Relaxed structures: Mo2S3Se

In Mo2S3Se, one Se atom in 6 was replaced by Sb, Te or Bi. All runs used one cell of 36 atoms, in which the atoms and the lattice relaxed.

Sb substituting for Se in Mo2S3Se (P-3m1), 1 in 6, spin-polarized, relaxed in r2SCAN+D3(BJ) (VASP):
{"group": "P31m", "cell": {"a": 5.542, "c": 25.184}, "sites": [["Mo", "1a", 0, 0, 0.38], ["Mo", "1a", 0, 0, 0.8771], ["Mo", "2b", "1/3", "2/3", 0.3803], ["Mo", "2b", "1/3", "2/3", 0.8771], ["Mo", "3c", 0, 0.3333, 0.6239], ["Mo", "3c", 0, 0.3353, 0.1167], ["S", "1a", 0, 0, 0.0578], ["S", "1a", 0, 0, 0.5626], ["S", "1a", 0, 0, 0.6853], ["S", "2b", "1/3", "2/3", 0.056], ["S", "2b", "1/3", "2/3", 0.5626], ["S", "2b", "1/3", "2/3", 0.6853], ["S", "3c", 0, 0.3329, 0.4415], ["S", "3c", 0, 0.3332, 0.9378], ["S", "3c", 0, 0.3342, 0.3188], ["Sb", "1a", 0, 0, 0.199], ["Se", "2b", "1/3", "2/3", 0.1857], ["Se", "3c", 0, 0.3334, 0.8094]]}

Sb substituting for Se in Mo2S3Se (P-3m1), 1 in 6, spin-polarized, relaxed in PBE+D3(BJ) (GPAW):
{"group": "P31m", "cell": {"a": 5.5, "c": 24.646}, "sites": [["Mo", "1a", 0, 0, 0.3795], ["Mo", "1a", 0, 0, 0.8771], ["Mo", "2b", "1/3", "2/3", 0.3799], ["Mo", "2b", "1/3", "2/3", 0.8771], ["Mo", "3c", 0, 0.3333, 0.6239], ["Mo", "3c", 0, 0.3346, 0.117], ["S", "1a", 0, 0, 0.056], ["S", "1a", 0, 0, 0.5607], ["S", "1a", 0, 0, 0.6871], ["S", "2b", "1/3", "2/3", 0.0547], ["S", "2b", "1/3", "2/3", 0.5607], ["S", "2b", "1/3", "2/3", 0.6871], ["S", "3c", 0, 0.3329, 0.4429], ["S", "3c", 0, 0.3333, 0.9397], ["S", "3c", 0, 0.3341, 0.3164], ["Sb", "1a", 0, 0, 0.2024], ["Se", "2b", "1/3", "2/3", 0.1884], ["Se", "3c", 0, 0.3334, 0.8072]]}

Te substituting for Se in Mo2S3Se (P-3m1), 1 in 6, relaxed in r2SCAN+D3(BJ) (VASP):
{"group": "P31m", "cell": {"a": 5.558, "c": 25.136}, "sites": [["Mo", "1a", 0, 0, 0.3794], ["Mo", "1a", 0, 0, 0.8768], ["Mo", "2b", "1/3", "2/3", 0.3797], ["Mo", "2b", "1/3", "2/3", 0.8768], ["Mo", "3c", 0, 0.3333, 0.6235], ["Mo", "3c", 0, 0.3363, 0.119], ["S", "1a", 0, 0, 0.0593], ["S", "1a", 0, 0, 0.5622], ["S", "1a", 0, 0, 0.6848], ["S", "2b", "1/3", "2/3", 0.0579], ["S", "2b", "1/3", "2/3", 0.5622], ["S", "2b", "1/3", "2/3", 0.6848], ["S", "3c", 0, 0.333, 0.4409], ["S", "3c", 0, 0.3332, 0.9376], ["S", "3c", 0, 0.3344, 0.3182], ["Se", "2b", "1/3", "2/3", 0.1869], ["Se", "3c", 0, 0.3334, 0.8091], ["Te", "1a", 0, 0, 0.1959]]}

Te substituting for Se in Mo2S3Se (P-3m1), 1 in 6, relaxed in PBE+D3(BJ) (GPAW):
{"group": "P31m", "cell": {"a": 5.519, "c": 24.592}, "sites": [["Mo", "1a", 0, 0, 0.3788], ["Mo", "1a", 0, 0, 0.8768], ["Mo", "2b", "1/3", "2/3", 0.3792], ["Mo", "2b", "1/3", "2/3", 0.8768], ["Mo", "3c", 0, 0.3333, 0.6235], ["Mo", "3c", 0, 0.3361, 0.1195], ["S", "1a", 0, 0, 0.0578], ["S", "1a", 0, 0, 0.5603], ["S", "1a", 0, 0, 0.6867], ["S", "2b", "1/3", "2/3", 0.0566], ["S", "2b", "1/3", "2/3", 0.5603], ["S", "2b", "1/3", "2/3", 0.6867], ["S", "3c", 0, 0.3329, 0.4423], ["S", "3c", 0, 0.3332, 0.9394], ["S", "3c", 0, 0.3346, 0.3158], ["Se", "2b", "1/3", "2/3", 0.1897], ["Se", "3c", 0, 0.3334, 0.8069], ["Te", "1a", 0, 0, 0.1984]]}

Bi substituting for Se in Mo2S3Se (P-3m1), 1 in 6, spin-polarized, relaxed in r2SCAN+D3(BJ) (VASP):
{"group": "P31m", "cell": {"a": 5.543, "c": 25.277}, "sites": [["Bi", "1a", 0, 0, 0.2025], ["Mo", "1a", 0, 0, 0.3812], ["Mo", "1a", 0, 0, 0.8765], ["Mo", "2b", "1/3", "2/3", 0.3816], ["Mo", "2b", "1/3", "2/3", 0.8765], ["Mo", "3c", 0, 0.3333, 0.6243], ["Mo", "3c", 0, 0.3348, 0.1149], ["S", "1a", 0, 0, 0.0564], ["S", "1a", 0, 0, 0.5632], ["S", "1a", 0, 0, 0.6854], ["S", "2b", "1/3", "2/3", 0.0547], ["S", "2b", "1/3", "2/3", 0.5632], ["S", "2b", "1/3", "2/3", 0.6854], ["S", "3c", 0, 0.3329, 0.4425], ["S", "3c", 0, 0.3332, 0.937], ["S", "3c", 0, 0.3345, 0.3203], ["Se", "2b", "1/3", "2/3", 0.1836], ["Se", "3c", 0, 0.3334, 0.8091]]}

Bi substituting for Se in Mo2S3Se (P-3m1), 1 in 6, spin-polarized, relaxed in PBE+D3(BJ) (GPAW):
{"group": "P31m", "cell": {"a": 5.504, "c": 24.751}, "sites": [["Bi", "1a", 0, 0, 0.2053], ["Mo", "1a", 0, 0, 0.381], ["Mo", "1a", 0, 0, 0.8764], ["Mo", "2b", "1/3", "2/3", 0.3814], ["Mo", "2b", "1/3", "2/3", 0.8764], ["Mo", "3c", 0, 0.3333, 0.6245], ["Mo", "3c", 0, 0.335, 0.115], ["S", "1a", 0, 0, 0.0546], ["S", "1a", 0, 0, 0.5616], ["S", "1a", 0, 0, 0.6874], ["S", "2b", "1/3", "2/3", 0.053], ["S", "2b", "1/3", "2/3", 0.5616], ["S", "2b", "1/3", "2/3", 0.6874], ["S", "3c", 0, 0.3328, 0.4442], ["S", "3c", 0, 0.3332, 0.9387], ["S", "3c", 0, 0.3348, 0.3182], ["Se", "2b", "1/3", "2/3", 0.186], ["Se", "3c", 0, 0.3334, 0.8069]]}
